Trigonal Ti5V2 from first principles

This crystal was built from Nb5Mo2 (R-3m) by replacing Mo by V, then replacing Nb by Ti.

The geometry is from r2SCAN (VASP, 500 eV cutoff) under symmetry constraints. Single-point runs followed with RPA@r2SCAN (VASP). Values from PBEsol (GPAW) and the machine-learned potential PET-OMat-S follow a separate relaxation.

Computing times, on virtual CPUs of a shared Intel Xeon server
Method | k-points | One run
r2SCAN (VASP) | 9×9×9 | not given
r2SCAN (GPAW) | 9×9×9 | 14 min on 8 CPUs
PBEsol (GPAW) | 9×9×9 | 3.8 min on 8 CPUs
SCAN (VASP) | 9×9×9 | not given
OFR2 (VASP) | 9×9×9 | not given
RPA@r2SCAN (VASP) | n/a | not given
PET-OMat-S | n/a | under 1 s on 1 CPU
One run is the wall time to compute the 7-atom cell from scratch, at fixed geometry with those k-points, plus any analysis of its bands, orbitals and charges, which differs between methods. The RPA's time for a cell covers about twenty starts of its program, on the primitive cell and several k-meshes, which count as one run.

The RPA's numerical error is about 5 meV per atom in a crystal with a clear gap and 15 in one without, or at times three times that, so it doesn't resolve smaller differences. The density of states is a broadened average over interpolated bands, and can be 20% or more from the value at the Fermi level itself.

Trigonal, R-3m (No. 166, hexagonal axes), with a = 4.450 Å, c = 19.863 Å
Ti 3a (0, 0, 0), 6c (0, 0, 0.1369), 6c (0, 0, 0.4136)
V 6c (0, 0, 0.2728)

At 0 K, PET-OMat-S finds it unstable, with imaginary vibration in a supercell of 28 atoms (down to 59i cm⁻¹). In r2SCAN it is unstable against its elements.

Property | Method and value
Formation energy (eV/atom) | r2SCAN gives 0.094, PBEsol gives 0.088, RPA@r2SCAN gives 0.084, PET-OMat-S gives 0.079
Volume per atom (Å³) | r2SCAN gives 16.22, PBEsol gives 15.64, PET-OMat-S gives 16.24
Bulk modulus (GPa) | PET-OMat-S gives 110
Density of states at E_F (states/eV per atom) | r2SCAN gives 1.23, PBEsol gives 1.59

It has no band gap in r2SCAN, and the states at the Fermi level are mainly Ti d and V d.